Trigonal Y4MnFe2B6 from first principles

The starting structure is that of Y4Fe3B6 (R-3m), with the Fe on one of its sites replaced by Mn.

VASP relaxed the atoms and the lattice in PBE, with PBE PAW potentials (B, Mn_pv, Fe_pv, Y_sv), a 520 eV cutoff, Gaussian smearing of 0.1 eV and 6×6×6 k-points along the computed cell's own vectors. The spins are collinear and spin–orbit coupling is left out, so no moment has an orbital part. An atom's moment is the part within a sphere round it, so the atoms' moments needn't add up to the cell's. In a test, such moments on V to Ni lay typically 0.2 to 0.4 μB from measured ordered moments. In a test, a search of spin orders like the one below ended with antiparallel spins for three in four known antiferromagnets, and with parallel ones for seven in eight ferromagnets.

Computing times, on virtual CPUs of a shared server
Method | k-points | Work | Runs | Total CPU time
PBE (VASP) | 6×6×6 | 1 cell of 26 atoms, relaxed | 10 | 18 h
A total includes any relaxation, mostly from another method's geometry, and further runs for band edges, spin states, other properties or references, whose cells and meshes can differ.

The PBE formation energy is against the pure elements, each relaxed by the same method, and has no fitted corrections. In a test on known compounds, such values lay typically 0.05 eV per atom from measured enthalpies, and over 0.18 in one case of ten. It doesn't show whether the crystal is stable against other compounds.

The crystal is trigonal (R-3m). Its 26-atom cell in POSCAR format:
Y4MnFe2B6
1.0
-2.6737 4.631 0
5.3474 0 0
2.6737 1.5437 -14.7671
B Mn Fe Y
12 2 4 8
Direct
0.25 0.8325 0.25
0.9175 0.1675 0.25
0.5825 0.5 0.25
0.5825 0.8325 0.25
0.9175 0.5 0.25
0.25 0.1675 0.25
0.75 0.8325 0.75
0.4175 0.1675 0.75
0.0825 0.5 0.75
0.0825 0.8325 0.75
0.4175 0.5 0.75
0.75 0.1675 0.75
0 0 0
0.5 0 0.5
0.9426 0.8852 0.1722
0.5574 0.1148 0.3278
0.4426 0.8852 0.6722
0.0574 0.1148 0.8278
0.8727 0.7454 0.3818
0.6273 0.2546 0.1182
0.2935 0.5871 0.1194
0.2065 0.4129 0.3806
0.3727 0.7454 0.8818
0.1273 0.2546 0.6182
0.7935 0.5871 0.6194
0.7065 0.4129 0.8806

Spin moments in μB, in the same order of atoms:
PBE: 0.00 0.00 0.00 0.00 0.00 0.00 0.00 0.00 0.00 0.00 0.00 0.00 3.70 −3.70 −0.73 0.73 0.73 −0.73 0.12 −0.12 −0.14 0.14 −0.12 0.12 0.14 −0.14

Property | Method and value
Net spin moment of the 26-atom cell | PBE gives 0.00 μB
Formation energy | PBE gives −0.419 eV/atom
Volume | PBE gives 14.07 Å³ per atom

In PBE the state given has antiparallel spins that cancel, and no gap or one of under 0.1 eV. Its spins started with sizes of 4 μB on Mn and 3 μB on Fe. The cell was doubled to hold this order. The crystal was first relaxed from a start with parallel spins, and two other patterns of signs were then tried at that geometry. The lower lay 11 meV per atom of Fe or Mn below the first state, so it was relaxed in its turn and is the one given. The first had antiparallel spins that don't cancel, with a net moment of 4.52 μB for this cell. An order that wasn't tried may lie lower. The relaxation kept the symmetry of the atoms and their starting spins. Any distortions of under 0.02 Å were then averaged out.